RhCuAl4 (C2/m)

RhCuAl4 was built from RuCuAl4 (C2/m; itself made from RuAl2 by substitution) by replacing Ru by Rh.

r2SCAN: meta-GGA DFT (VASP), gave the structure
HSE06: hybrid DFT (VASP), at the r2SCAN geometry
MACE-MPA-0: machine-learned potential, relaxed for itself
BEEF-vdW: plane-wave DFT (VASP), relaxed for itself

Computing times, on virtual CPUs of a shared AMD EPYC server
Method | k-points | One run
r2SCAN (VASP) | 12×12×6 | not given
r2SCAN (GPAW) | 12×12×6 | 5.4 min on 8 CPUs
BEEF-vdW (VASP) | 12×12×6 | not given
MS2 (GPAW) | 12×12×6 | 5 min on 8 CPUs
HSE06 (VASP) | 10×10×6 | not given
HSE12s (VASP) | 10×10×6 | not given
MACE-MPA-0 | n/a | under 1 s on 1 CPU
One run is the wall time to compute the 6-atom cell from scratch, at fixed geometry with those k-points, plus any analysis of its bands, orbitals and charges, which differs between methods. HSE06 (VASP) takes its exact exchange from every second k-point along each axis.

HSE06 tends to make a metal's bands too wide and its moments too large, so a GGA is often nearer to measurement. BEEF-vdW is a GGA with nonlocal correlation for dispersion forces, fitted with surface chemistry in mind. The density of states is a broadened average over interpolated bands, and can be 20% or more from the value at the Fermi level itself.

The crystal is monoclinic (C2/m). Its primitive cell in POSCAR format:
RhCuAl4
1.0
4.2898 -1.7797 0.0634
4.2898 1.7797 0.0634
-2.084 0 5.4736
Al Cu Rh
4 1 1
Direct
0.6634 0.6634 0.3299
0.341 0.341 0.1691
0.659 0.659 0.8309
0.3366 0.3366 0.6701
0 0 0
0 0 0.5

At 0 K, MACE-MPA-0 finds no imaginary vibration in a supercell of 48 atoms.

Property | Method and value
Formation energy (eV/atom) | r2SCAN gives −0.446, MACE-MPA-0 gives −0.420, BEEF-vdW gives −0.411
Volume per atom (Å³) | r2SCAN gives 14.01, MACE-MPA-0 gives 14.21, BEEF-vdW gives 14.49
Bulk modulus (GPa) | MACE-MPA-0 gives 133
Density of states at E_F (states/eV per atom) | r2SCAN gives 0.28, HSE06 gives 0.22, BEEF-vdW gives 0.30

It has no band gap in r2SCAN. It has none in HSE06 or HSE12s either.